NdNiAl4 (Cmcm)

The starting structure is Materials Project mp-1102135.

Method
VASP relaxed the atoms and the lattice in PBE, with PBE PAW potentials (Al, Ni_pv, Nd_3), a 520 eV cutoff, Gaussian smearing of 0.1 eV and 6×4×6 k-points along the computed cell's own vectors. The spins are collinear and spin–orbit coupling is left out, so no moment has an orbital part. An atom's moment is the part within a sphere round it, so the atoms' moments needn't add up to the cell's.

Computing times, on virtual CPUs of a shared server
Method | k-points | Work | Runs | Total CPU time
PBE (VASP) | 6×4×6 | 1 cell of 12 atoms, relaxed | 5 | 3.2 h
A total includes any relaxation, mostly from another method's geometry, and further runs for band edges, spin states, other properties or references, whose cells and meshes can differ.

The 4f electrons of Nd are frozen in the core, as in Nd³⁺, so no computed moment includes theirs. By Hund's rules the free ion has 3.27 μB, from spin and orbit together, and a crystal's field can lower that. The PBE formation energy is against the pure elements, each relaxed by the same method, and has no fitted corrections. In a test on known compounds, such values lay typically 0.05 eV per atom from measured enthalpies, and over 0.18 in one case of ten. It doesn't show whether the crystal is stable against other compounds.

Structure
The crystal is orthorhombic, Cmcm (No. 63), with a = 4.118 Å, b = 15.749 Å, c = 6.658 Å. These and the sites are of the conventional cell, and the computed one has 12 atoms.

Element | Site | Position | Spin moment in PBE, without the 4f electrons of Nd (μB)
Al | 4b | 0, 1/2, 0 | 0.00
Al | 4c | 0, 0.0789, 3/4 | 0.00
Al | 8f | 0, 0.3092, 0.0539 | 0.00
Ni | 4c | 0, 0.2257, 3/4 | 0.00
Nd | 4c | 0, 0.1146, 1/4 | 0.00

Results
Property | Method and value
Net spin moment of the 12-atom cell, without the 4f electrons of Nd | PBE gives 0.00 μB
Formation energy | PBE gives −0.546 eV/atom
Volume | PBE gives 17.99 Å³ per atom

In PBE the state given has no atom with a moment of 0.1 μB or more, and no gap or one of under 0.1 eV. Its spins started with sizes of 1.5 μB on Ni. The crystal was first relaxed from a start with parallel spins, and two other patterns of signs were then tried at that geometry. Both ended with much the same moments as the first. An order that wasn't tried may lie lower. The relaxation kept the symmetry of the atoms and their starting spins. Any distortions of under 0.02 Å were then averaged out.